Computed properties of La2Ti2O7 (C2/m)

The starting structure is a calculated one from the Alexandria database (agm002175735).

Our DFT code relaxed the cell in r2SCAN, with our DFT code's soft PAW datasets, plane waves to 500 eV, Gaussian smearing of 0.02 eV. A copy was also relaxed with the hybrid HSE06 (our DFT code), PBEsol (our DFT code) and the machine-learned potential MACE-MPA-0.

Computing times, on virtual CPUs of a shared AMD EPYC server
Method | k-points | One run
r2SCAN (our DFT code) | 5×5×5 | 63 s on 1 CPU
r2SCAN (VASP) | 5×5×5 | not given
PBEsol (our DFT code) | 5×5×5 | 40 s on 1 CPU
r2SCAN+rVV10 (our DFT code) | 5×5×5 | 42 s on 1 CPU
HSE06 (our DFT code) | 5×5×5 | 2.1 min on 2 CPUs
HISS (our DFT code) | 3×3×3 | 78 s on 1 CPU
MACE-MPA-0 | n/a | under 1 s on 1 CPU
One run is the wall time to compute the 11-atom cell from scratch, at fixed geometry with those k-points, plus any analysis of its bands, orbitals and charges, which differs between methods. Semilocal runs correct the energies, forces and stresses of HISS (our DFT code) for a coarse k-mesh, and a single run's time leaves them out.

The crystal is monoclinic (C2/m). Its primitive cell in POSCAR format:
La2Ti2O7
1.0
3.742 -4.7964 0.0209
3.742 4.7964 0.0209
-1.0281 0 5.0531
O Ti La
7 2 2
Direct
0 0 0.5
0.3955 0.3955 0.725
0.6045 0.6045 0.275
0.0885 0.3988 0.2221
0.9115 0.6012 0.7779
0.6012 0.9115 0.7779
0.3988 0.0885 0.2221
0.2292 0.2292 0.4179
0.7708 0.7708 0.5821
0.6994 0.3006 0
0.3006 0.6994 0

La has 6 O at 2.40 to 2.45 Å; Ti has 4 O at 1.81 to 1.84 Å.

Property | r2SCAN | HSE06 | PBEsol | MACE-MPA-0
Band gap (eV) | 4.58 | 5.80 | 4.08 | n/a
Formation energy (eV/atom) | −3.556 | −3.451 | −3.338 | −3.480
Volume per atom (Å³) | 16.51 | 16.48 | 16.23 | 16.94
Bulk modulus (GPa) | n/a | n/a | 94 | 96
Shear modulus (GPa) | n/a | n/a | 25 | 26
Debye temperature from elasticity (K) | n/a | n/a | 314 | 320
Highest TO phonon at Γ (cm⁻¹) | n/a | n/a | 835 | 785

In r2SCAN the gap is nearly direct; the valence edge is mainly O p; the conduction edge is mainly Ti d.

At 0 K, PBEsol finds no imaginary vibration at the zone centre.